Relaxed structures: TaC

In TaC, one Ta atom in 16 was replaced by Fe, Ru or Pd. All runs used one cell of 32 atoms, in which the atoms and the lattice relaxed.

TaC (Fm-3m), relaxed in HSEsol:
{"group": "Fm-3m", "cell": {"a": 4.427}, "sites": [["C", "4b", 0, 0, 0.5], ["Ta", "4a", 0, 0, 0]]}

Fe substituting for Ta in TaC (Fm-3m), 1 in 16, spin-polarized, relaxed in r2SCAN:
{"group": "Im-3m", "cell": {"a": 8.91}, "sites": [["C", "8c", 0.25, 0.25, 0.25], ["C", "12d", 0, 0.25, 0.5], ["C", "12e", 0, 0, 0.2502], ["Fe", "2a", 0, 0, 0], ["Ta", "6b", 0, 0, 0.5], ["Ta", "24h", 0, 0.2484, 0.2484]]}

Fe substituting for Ta in TaC (Fm-3m), 1 in 16, spin-polarized, relaxed in PBEsol:
{"group": "R3m", "cell": {"a": 12.52, "c": 7.667}, "sites": [["C", "3a", 0, 0, 0.4991], ["C", "9b", 0.0825, 0.1649, 0.1641], ["C", "9b", 0.1649, 0.0825, 0.8342], ["C", "9b", 0.1667, 0.3333, 0.8325], ["C", "18c", "1/12", 0.4167, 0.1658], ["Fe", "3a", 0, 0, 0.9998], ["Ta", "9b", 0, 0.5, 0.9991], ["Ta", "9b", 0.083, 0.166, 0.6671], ["Ta", "9b", 0.166, 0.083, 0.3312], ["Ta", "18c", 0.0843, 0.4176, 0.6658]]}

Fe substituting for Ta in TaC (Fm-3m), 1 in 16, spin-polarized, relaxed in HSE06:
{"group": "Im-3m", "cell": {"a": 8.886}, "sites": [["C", "8c", 0.25, 0.25, 0.25], ["C", "12d", 0, 0.25, 0.5], ["C", "12e", 0, 0, 0.2499], ["Fe", "2a", 0, 0, 0], ["Ta", "6b", 0, 0, 0.5], ["Ta", "24h", 0, 0.2487, 0.2487]]}

Fe substituting for Ta in TaC (Fm-3m), 1 in 16, spin-polarized, relaxed in HSEsol:
{"group": "Im-3m", "cell": {"a": 8.84}, "sites": [["C", "8c", 0.25, 0.25, 0.25], ["C", "12d", 0, 0.25, 0.5], ["C", "12e", 0, 0, 0.2496], ["Fe", "2a", 0, 0, 0], ["Ta", "6b", 0, 0, 0.5], ["Ta", "24h", 0, 0.2488, 0.2488]]}

Ru substituting for Ta in TaC (Fm-3m), 1 in 16, relaxed in r2SCAN:
{"group": "Im-3m", "cell": {"a": 8.91}, "sites": [["C", "8c", 0.25, 0.25, 0.25], ["C", "12d", 0, 0.25, 0.5], ["C", "12e", 0, 0, 0.2507], ["Ru", "2a", 0, 0, 0], ["Ta", "6b", 0, 0, 0.5], ["Ta", "24h", 0, 0.2516, 0.2516]]}

Ru substituting for Ta in TaC (Fm-3m), 1 in 16, relaxed in PBEsol:
{"group": "Im-3m", "cell": {"a": 8.863}, "sites": [["C", "8c", 0.25, 0.25, 0.25], ["C", "12d", 0, 0.25, 0.5], ["C", "12e", 0, 0, 0.2495], ["Ru", "2a", 0, 0, 0], ["Ta", "6b", 0, 0, 0.5], ["Ta", "24h", 0, 0.2514, 0.2514]]}

Ru substituting for Ta in TaC (Fm-3m), 1 in 16, relaxed in HSE06:
{"group": "Im-3m", "cell": {"a": 8.883}, "sites": [["C", "8c", 0.25, 0.25, 0.25], ["C", "12d", 0, 0.25, 0.5], ["C", "12e", 0, 0, 0.2509], ["Ru", "2a", 0, 0, 0], ["Ta", "6b", 0, 0, 0.5], ["Ta", "24h", 0, 0.2517, 0.2517]]}

Ru substituting for Ta in TaC (Fm-3m), 1 in 16, relaxed in HSEsol:
{"group": "Im-3m", "cell": {"a": 8.838}, "sites": [["C", "8c", 0.25, 0.25, 0.25], ["C", "12d", 0, 0.25, 0.5], ["C", "12e", 0, 0, 0.2505], ["Ru", "2a", 0, 0, 0], ["Ta", "6b", 0, 0, 0.5], ["Ta", "24h", 0, 0.2517, 0.2517]]}

Pd substituting for Ta in TaC (Fm-3m), 1 in 16, relaxed in r2SCAN:
{"group": "Im-3m", "cell": {"a": 8.933}, "sites": [["C", "8c", 0.25, 0.25, 0.25], ["C", "12d", 0, 0.25, 0.5], ["C", "12e", 0, 0, 0.2543], ["Pd", "2a", 0, 0, 0], ["Ta", "6b", 0, 0, 0.5], ["Ta", "24h", 0, 0.2516, 0.2516]]}

Pd substituting for Ta in TaC (Fm-3m), 1 in 16, relaxed in PBEsol:
{"group": "Im-3m", "cell": {"a": 8.885}, "sites": [["C", "8c", 0.25, 0.25, 0.25], ["C", "12d", 0, 0.25, 0.5], ["C", "12e", 0, 0, 0.2528], ["Pd", "2a", 0, 0, 0], ["Ta", "6b", 0, 0, 0.5], ["Ta", "24h", 0, 0.2516, 0.2516]]}

Pd substituting for Ta in TaC (Fm-3m), 1 in 16, relaxed in HSE06:
{"group": "Im-3m", "cell": {"a": 8.905}, "sites": [["C", "8c", 0.25, 0.25, 0.25], ["C", "12d", 0, 0.25, 0.5], ["C", "12e", 0, 0, 0.2531], ["Pd", "2a", 0, 0, 0], ["Ta", "6b", 0, 0, 0.5], ["Ta", "24h", 0, 0.252, 0.252]]}

Pd substituting for Ta in TaC (Fm-3m), 1 in 16, relaxed in HSEsol:
{"group": "Im-3m", "cell": {"a": 8.859}, "sites": [["C", "8c", 0.25, 0.25, 0.25], ["C", "12d", 0, 0.25, 0.5], ["C", "12e", 0, 0, 0.2525], ["Pd", "2a", 0, 0, 0], ["Ta", "6b", 0, 0, 0.5], ["Ta", "24h", 0, 0.252, 0.252]]}
